Computed properties of Mg4In3Ga2 (C2/m)

The starting structure is a calculated one from the Alexandria database (agm005651922).

r2SCAN: meta-GGA DFT (our DFT code), gave the structure
PBEsol: plane-wave DFT (our DFT code), relaxed for itself

Computing times, on virtual CPUs of a shared AMD EPYC server
Method | k-points | One run
r2SCAN (our DFT code) | 8×8×4 | 1.7 min on 1 CPU
r2SCAN (VASP) | 8×8×4 | not given
PBEsol (our DFT code) | 8×8×4 | 64 s on 1 CPU
MS-B86bl (VASP) | 8×8×4 | not given
HSE06 (our DFT code) | 8×8×4 | 69 s on 8 CPUs
One run is the wall time to compute the 9-atom cell from scratch, at fixed geometry with those k-points, plus any analysis of its bands, orbitals and charges, which differs between methods.

The density of states is a broadened average over interpolated bands, and can be 20% or more from the value at the Fermi level itself.

The crystal is monoclinic (C2/m). Its primitive cell in JSON:
{"lattice_angstrom": [[4.8045, -2.2333, 0.3645], [4.8045, 2.2333, 0.3645], [-3.6836, 0.0, 8.7055]], "species": ["Mg", "Mg", "Mg", "Mg", "Ga", "Ga", "In", "In", "In"], "fractional": [[0.0215, 0.0215, 0.3462], [0.9785, 0.9785, 0.6538], [0.339, 0.339, 0.1159], [0.661, 0.661, 0.8841], [0.3503, 0.3503, 0.4424], [0.6497, 0.6497, 0.5576], [0.0, 0.0, 0.0], [0.3176, 0.3176, 0.7614], [0.6824, 0.6824, 0.2386]]}

Property | Method and value
Formation energy (eV/atom) | r2SCAN gives −0.083, PBEsol gives −0.097
Volume per atom (Å³) | r2SCAN gives 21.42, PBEsol gives 21.23
Bulk modulus (GPa) | PBEsol gives 47
Density of states at E_F (states/eV per atom) | r2SCAN gives 0.39, PBEsol gives 0.41
Highest phonon at Γ (cm⁻¹) | PBEsol gives 228

It has no band gap in r2SCAN. It has none in HSE06 either. r2SCAN+D4 in our DFT code has no result, as its dispersion term jumps near this geometry. The machine-learned potential PET-MAD-S 1.6 has no result, as it relaxes the parent to another structure.

At 0 K, PBEsol finds no imaginary vibration at the zone centre.